Relaxed structures: MgSiN2

In MgSiN2, one Mg atom in 7 was replaced by In or Au. All runs used one cell of 28 atoms, in which the atoms and the lattice relaxed.

MgSiN2 (R-3m), relaxed in PBE+D3 (SIESTA):
{"group": "R-3m", "cell": {"a": 2.842, "c": 14.611}, "sites": [["Mg", "3b", 0, 0, 0.5], ["N", "6c", 0, 0, 0.2629], ["Si", "3a", 0, 0, 0]]}

In substituting for Mg in MgSiN2 (R-3m), 1 in 7, relaxed in PBE (Quantum ESPRESSO):
{"group": "R-3", "cell": {"a": 7.633, "c": 15.031}, "sites": [["In", "3b", 0, 0, 0.5], ["Mg", "18f", 0.0462, 0.2355, 0.1673], ["N", "6c", 0, 0, 0.2644], ["N", "18f", 0.0459, 0.2358, 0.9299], ["N", "18f", 0.0463, 0.246, 0.3995], ["Si", "3a", 0, 0, 0], ["Si", "18f", 0.0533, 0.2416, 0.6679]]}

In substituting for Mg in MgSiN2 (R-3m), 1 in 7, relaxed in PBEsol (VASP):
{"group": "R-3", "cell": {"a": 7.579, "c": 14.908}, "sites": [["In", "3b", 0, 0, 0.5], ["Mg", "18f", 0.0463, 0.2355, 0.1674], ["N", "6c", 0, 0, 0.2642], ["N", "18f", 0.0459, 0.2359, 0.9297], ["N", "18f", 0.0466, 0.2458, 0.3999], ["Si", "3a", 0, 0, 0], ["Si", "18f", 0.0531, 0.2414, 0.6678]]}

In substituting for Mg in MgSiN2 (R-3m), 1 in 7, relaxed in PBE+D3 (SIESTA):
{"group": "R-3", "cell": {"a": 7.618, "c": 14.967}, "sites": [["In", "3b", 0, 0, 0.5], ["Mg", "18f", 0.0458, 0.235, 0.1673], ["N", "6c", 0, 0, 0.2639], ["N", "18f", 0.0457, 0.2358, 0.9294], ["N", "18f", 0.0467, 0.2461, 0.4001], ["Si", "3a", 0, 0, 0], ["Si", "18f", 0.0533, 0.2413, 0.6677]]}

Au substituting for Mg in MgSiN2 (R-3m), 1 in 7, relaxed in PBE (Quantum ESPRESSO):
{"group": "R-3", "cell": {"a": 7.577, "c": 15.124}, "sites": [["Au", "3a", 0, 0, 0], ["Mg", "18f", 0.0495, 0.8094, 0.667], ["N", "6c", 0, 0, 0.238], ["N", "18f", 0.0452, 0.8092, 0.4301], ["N", "18f", 0.0483, 0.8066, 0.8967], ["Si", "3b", 0, 0, 0.5], ["Si", "18f", 0.052, 0.8134, 0.1679]]}

Au substituting for Mg in MgSiN2 (R-3m), 1 in 7, relaxed in PBE+D3 (SIESTA):
{"group": "R-3", "cell": {"a": 7.56, "c": 15.055}, "sites": [["Au", "3a", 0, 0, 0], ["Mg", "18f", 0.0484, 0.8093, 0.667], ["N", "6c", 0, 0, 0.2383], ["N", "18f", 0.045, 0.8091, 0.4296], ["N", "18f", 0.0487, 0.8063, 0.8972], ["Si", "3b", 0, 0, 0.5], ["Si", "18f", 0.052, 0.8134, 0.1677]]}
